Relaxed structures: SnSi2Ge3

In SnSi2Ge3, one Ge atom in 12 (next to 4 Si) was replaced by As, Sb or Bi. All runs used one cell of 24 atoms, in which the atoms and the lattice relaxed.

As substituting for Ge (next to 4 Si) in SnSi2Ge3 (P3m1), 1 in 12, relaxed in PBE (VASP):
{"group": "P3m1", "cell": {"a": 8.241, "c": 10.036}, "sites": [["As", "1a", 0, 0, 0.5855], ["Ge", "1b", "1/3", "2/3", 0.2664], ["Ge", "1c", "2/3", "1/3", 0.9003], ["Ge", "3d", 0.1662, 0.3323, 0.8975], ["Ge", "3d", 0.334, 0.167, 0.2691], ["Ge", "3d", 0.5006, 0.0012, 0.5824], ["Si", "1a", 0, 0, 0.3413], ["Si", "1c", "2/3", "1/3", 0.6599], ["Si", "3d", 0.0006, 0.5003, 0.3409], ["Si", "3d", 0.1708, 0.3416, 0.6584], ["Sn", "1b", "1/3", "2/3", 0.998], ["Sn", "3d", 0.3325, 0.1662, 0.0012]]}

Sb substituting for Ge (next to 4 Si) in SnSi2Ge3 (P3m1), 1 in 12, relaxed in PBE (VASP):
{"group": "P3m1", "cell": {"a": 8.287, "c": 10.126}, "sites": [["Ge", "1b", "1/3", "2/3", 0.2701], ["Ge", "1c", "2/3", "1/3", 0.8958], ["Ge", "3d", 0.1677, 0.3354, 0.9018], ["Ge", "3d", 0.3371, 0.1686, 0.2654], ["Ge", "3d", 0.5012, 0.0024, 0.5818], ["Sb", "1a", 0, 0, 0.5851], ["Si", "1a", 0, 0, 0.3261], ["Si", "1c", "2/3", "1/3", 0.6581], ["Si", "3d", 0.0005, 0.5002, 0.3411], ["Si", "3d", 0.1776, 0.3552, 0.6641], ["Sn", "1b", "1/3", "2/3", 0.0053], ["Sn", "3d", 0.3354, 0.1677, 0.999]]}

Bi substituting for Ge (next to 4 Si) in SnSi2Ge3 (P3m1), 1 in 12, relaxed in PBE (VASP):
{"group": "P3m1", "cell": {"a": 8.309, "c": 10.15}, "sites": [["Bi", "1a", 0, 0, 0.5866], ["Ge", "1b", "1/3", "2/3", 0.2724], ["Ge", "1c", "2/3", "1/3", 0.8941], ["Ge", "3d", 0.169, 0.338, 0.9032], ["Ge", "3d", 0.3375, 0.1688, 0.2634], ["Ge", "3d", 0.501, 0.002, 0.582], ["Si", "1a", 0, 0, 0.3199], ["Si", "1c", "2/3", "1/3", 0.6572], ["Si", "3d", 0.182, 0.364, 0.6664], ["Si", "3d", 0.5, 0, 0.3413], ["Sn", "1b", "1/3", "2/3", 0.0095], ["Sn", "3d", 0.336, 0.168, 0.9972]]}
